Relaxed structures: Ir8PdPt

In Ir8PdPt, every Ir atom was replaced by Cu, Zn or Rh. Each began in the structure of Ir8PdPt, and the atoms and the lattice relaxed within its symmetry.

Cu8PdPt (P4/m), relaxed in PBEsol (our DFT code):
{"group": "P4/m", "cell": {"a": 5.739, "c": 3.672}, "sites": [["Cu", "4j", 0.1964, 0.5957, 0], ["Cu", "4k", 0.0962, 0.303, 0.5], ["Pd", "1a", 0, 0, 0], ["Pt", "1d", 0.5, 0.5, 0.5]]}

Cu8PdPt (P4/m), relaxed in r2SCAN+SOC (our DFT code):
{"group": "P4/m", "cell": {"a": 5.761, "c": 3.693}, "sites": [["Cu", "4j", 0.1964, 0.5952, 0], ["Cu", "4k", 0.0964, 0.3033, 0.5], ["Pd", "1a", 0, 0, 0], ["Pt", "1d", 0.5, 0.5, 0.5]]}

Zn8PdPt (P4/m), relaxed in PBEsol (our DFT code):
{"group": "P4/m", "cell": {"a": 6.031, "c": 3.776}, "sites": [["Pd", "1a", 0, 0, 0], ["Pt", "1d", 0.5, 0.5, 0.5], ["Zn", "4j", 0.1996, 0.5983, 0], ["Zn", "4k", 0.1035, 0.2973, 0.5]]}

Zn8PdPt (P4/m), relaxed in r2SCAN+SOC (our DFT code):
{"group": "P4/m", "cell": {"a": 6.054, "c": 3.798}, "sites": [["Pd", "1a", 0, 0, 0], ["Pt", "1d", 0.5, 0.5, 0.5], ["Zn", "4j", 0.1998, 0.5971, 0], ["Zn", "4k", 0.1047, 0.2968, 0.5]]}

Rh8PdPt (P4/m), relaxed in PBEsol (our DFT code):
{"group": "P4/m", "cell": {"a": 6.01, "c": 3.808}, "sites": [["Pd", "1a", 0, 0, 0], ["Pt", "1d", 0.5, 0.5, 0.5], ["Rh", "4j", 0.1977, 0.5973, 0], ["Rh", "4k", 0.0995, 0.3022, 0.5]]}

Rh8PdPt (P4/m), relaxed in MS-PBEl (VASP):
{"group": "P4/m", "cell": {"a": 6.027, "c": 3.818}, "sites": [["Pd", "1a", 0, 0, 0], ["Pt", "1d", 0.5, 0.5, 0.5], ["Rh", "4j", 0.1979, 0.5976, 0], ["Rh", "4k", 0.1001, 0.3026, 0.5]]}

Rh8PdPt (P4/m), relaxed in r2SCAN+SOC (our DFT code):
{"group": "P4/m", "cell": {"a": 6.045, "c": 3.83}, "sites": [["Pd", "1a", 0, 0, 0], ["Pt", "1d", 0.5, 0.5, 0.5], ["Rh", "4j", 0.1976, 0.5969, 0], ["Rh", "4k", 0.0998, 0.3025, 0.5]]}

Rh8PdPt (P4/m), relaxed in HSE06 (our DFT code):
{"group": "P4/m", "cell": {"a": 6.021, "c": 3.803}, "sites": [["Pd", "1a", 0, 0, 0], ["Pt", "1d", 0.5, 0.5, 0.5], ["Rh", "4j", 0.1967, 0.5952, 0], ["Rh", "4k", 0.0987, 0.3029, 0.5]]}

Rh8PdPt (P4/m), relaxed in LDA (SIESTA):
{"group": "P4/m", "cell": {"a": 5.976, "c": 3.786}, "sites": [["Pd", "1a", 0, 0, 0], ["Pt", "1d", 0.5, 0.5, 0.5], ["Rh", "4j", 0.1977, 0.5976, 0], ["Rh", "4k", 0.0994, 0.302, 0.5]]}

Cu8PdPt (P4/m), held on the lattice of Ir8PdPt, relaxed in r2SCAN (our DFT code):
{"group": "P4/m", "cell": {"a": 6.1, "c": 3.858}, "sites": [["Cu", "4j", 0.1997, 0.5952, 0], ["Cu", "4k", 0.1018, 0.3032, 0.5], ["Pd", "1a", 0, 0, 0], ["Pt", "1d", 0.5, 0.5, 0.5]]}

Cu8PdPt (P4/m), held on the lattice of Ir8PdPt, relaxed in PBEsol (our DFT code):
{"group": "P4/m", "cell": {"a": 6.074, "c": 3.842}, "sites": [["Cu", "4j", 0.2001, 0.5961, 0], ["Cu", "4k", 0.1015, 0.3027, 0.5], ["Pd", "1a", 0, 0, 0], ["Pt", "1d", 0.5, 0.5, 0.5]]}

Cu8PdPt (P4/m), held on the lattice of Ir8PdPt, relaxed in r2SCAN+SOC (our DFT code):
{"group": "P4/m", "cell": {"a": 6.103, "c": 3.86}, "sites": [["Cu", "4j", 0.2002, 0.5953, 0], ["Cu", "4k", 0.1024, 0.3033, 0.5], ["Pd", "1a", 0, 0, 0], ["Pt", "1d", 0.5, 0.5, 0.5]]}
